TaSnS3Se (Pm)

The starting structure is that of SnS2 (P-3m1), with 1/4 of the S replaced by Se and 1/2 of the Sn replaced by Ta in one ordered arrangement.

VASP relaxed the cell in PBE+D3(BJ), with PBE PAW potentials (S, Se, Sn_d, Ta_pv), a 450 eV cutoff, Gaussian smearing of 0.1 eV.

Computing times, on virtual CPUs of a shared server
Method | k-points | One run
PBE+D3(BJ) (VASP) | 6×10×6 | 3.5 min on 1 CPU
One run is the wall time to compute the 6-atom cell from scratch, at fixed geometry with those k-points, plus any analysis of its bands, orbitals and charges, which differs between methods.

The density of states is a broadened average over interpolated bands, and can be 20% or more from the value at the Fermi level itself. The formation energy's elemental references include the S8 molecule. The k-mesh alone can make changes of about 3% in the density of states, so its trend here is hardly resolved.

Monoclinic, Pm (No. 6), with a = 5.764 Å, b = 3.561 Å, c = 6.525 Å, β = 90.4°
S 1a (0.248, 0, 0.813), 1a (0.754, 0, 0.201), 1b (0.255, 1/2, 0.338)
Se 1b (0.733, 1/2, 0.647)
Sn 1b (0.981, 1/2, 0.999)
Ta 1a (0.029, 0, 0.501)

Formation energy (eV/atom): PBE+D3(BJ) gives −0.719
Volume per atom (Å³): PBE+D3(BJ) gives 22.32
Density of states at E_F (states/eV per atom): PBE+D3(BJ) gives 0.39

It has no band gap in PBE+D3(BJ), and the states at the Fermi level are mainly Ta d and S p. Local-orbital optB88-vdW in the program SIESTA disagrees on the volume per atom, giving 24.13 Å³.